Relaxed structures: PdCu3

In PdCu3, one Pd atom in 8 was replaced by V, Cr or Ta. All runs used one cell of 32 atoms, in which the atoms and the lattice relaxed.

PdCu3 (Pm-3m), relaxed in r2SCAN+rVV10:
{"group": "Pm-3m", "cell": {"a": 3.656}, "sites": [["Cu", "3c", 0, 0.5, 0.5], ["Pd", "1a", 0, 0, 0]]}

V substituting for Pd in PdCu3 (Pm-3m), 1 in 8, spin-polarized, relaxed in r2SCAN:
{"group": "Pm-3m", "cell": {"a": 7.349}, "sites": [["Cu", "12i", 0, 0.2494, 0.2494], ["Cu", "12j", 0.2505, 0.2505, 0.5], ["Pd", "1b", 0.5, 0.5, 0.5], ["Pd", "3c", 0, 0.5, 0.5], ["Pd", "3d", 0, 0, 0.5], ["V", "1a", 0, 0, 0]]}

V substituting for Pd in PdCu3 (Pm-3m), 1 in 8, spin-polarized, relaxed in PBEsol:
{"group": "Pm-3m", "cell": {"a": 7.308}, "sites": [["Cu", "12i", 0, 0.2485, 0.2485], ["Cu", "12j", 0.2505, 0.2505, 0.5], ["Pd", "1b", 0.5, 0.5, 0.5], ["Pd", "3c", 0, 0.5, 0.5], ["Pd", "3d", 0, 0, 0.5], ["V", "1a", 0, 0, 0]]}

V substituting for Pd in PdCu3 (Pm-3m), 1 in 8, spin-polarized, relaxed in r2SCAN+rVV10:
{"group": "Pm-3m", "cell": {"a": 7.317}, "sites": [["Cu", "12i", 0, 0.2493, 0.2493], ["Cu", "12j", 0.2504, 0.2504, 0.5], ["Pd", "1b", 0.5, 0.5, 0.5], ["Pd", "3c", 0, 0.5, 0.5], ["Pd", "3d", 0, 0, 0.5], ["V", "1a", 0, 0, 0]]}

Cr substituting for Pd in PdCu3 (Pm-3m), 1 in 8, spin-polarized, relaxed in r2SCAN:
{"group": "Pm-3m", "cell": {"a": 7.347}, "sites": [["Cr", "1a", 0, 0, 0], ["Cu", "12i", 0, 0.2499, 0.2499], ["Cu", "12j", 0.2502, 0.2502, 0.5], ["Pd", "1b", 0.5, 0.5, 0.5], ["Pd", "3c", 0, 0.5, 0.5], ["Pd", "3d", 0, 0, 0.5]]}

Cr substituting for Pd in PdCu3 (Pm-3m), 1 in 8, spin-polarized, relaxed in PBEsol:
{"group": "Pm-3m", "cell": {"a": 7.307}, "sites": [["Cr", "1a", 0, 0, 0], ["Cu", "12i", 0, 0.2491, 0.2491], ["Cu", "12j", 0.2502, 0.2502, 0.5], ["Pd", "1b", 0.5, 0.5, 0.5], ["Pd", "3c", 0, 0.5, 0.5], ["Pd", "3d", 0, 0, 0.5]]}

Cr substituting for Pd in PdCu3 (Pm-3m), 1 in 8, spin-polarized, relaxed in r2SCAN+rVV10:
{"group": "Pm-3m", "cell": {"a": 7.315}, "sites": [["Cr", "1a", 0, 0, 0], ["Cu", "12i", 0, 0.2498, 0.2498], ["Cu", "12j", 0.2502, 0.2502, 0.5], ["Pd", "1b", 0.5, 0.5, 0.5], ["Pd", "3c", 0, 0.5, 0.5], ["Pd", "3d", 0, 0, 0.5]]}

Ta substituting for Pd in PdCu3 (Pm-3m), 1 in 8, relaxed in r2SCAN:
{"group": "Pm-3m", "cell": {"a": 7.366}, "sites": [["Cu", "12i", 0, 0.2508, 0.2508], ["Cu", "12j", 0.2512, 0.2512, 0.5], ["Pd", "1b", 0.5, 0.5, 0.5], ["Pd", "3c", 0, 0.5, 0.5], ["Pd", "3d", 0, 0, 0.5], ["Ta", "1a", 0, 0, 0]]}

Ta substituting for Pd in PdCu3 (Pm-3m), 1 in 8, relaxed in PBEsol:
{"group": "Pm-3m", "cell": {"a": 7.331}, "sites": [["Cu", "12i", 0, 0.2509, 0.2509], ["Cu", "12j", 0.2511, 0.2511, 0.5], ["Pd", "1b", 0.5, 0.5, 0.5], ["Pd", "3c", 0, 0.5, 0.5], ["Pd", "3d", 0, 0, 0.5], ["Ta", "1a", 0, 0, 0]]}

Ta substituting for Pd in PdCu3 (Pm-3m), 1 in 8, relaxed in r2SCAN+rVV10:
{"group": "Pm-3m", "cell": {"a": 7.334}, "sites": [["Cu", "12i", 0, 0.2509, 0.2509], ["Cu", "12j", 0.2512, 0.2512, 0.5], ["Pd", "1b", 0.5, 0.5, 0.5], ["Pd", "3c", 0, 0.5, 0.5], ["Pd", "3d", 0, 0, 0.5], ["Ta", "1a", 0, 0, 0]]}
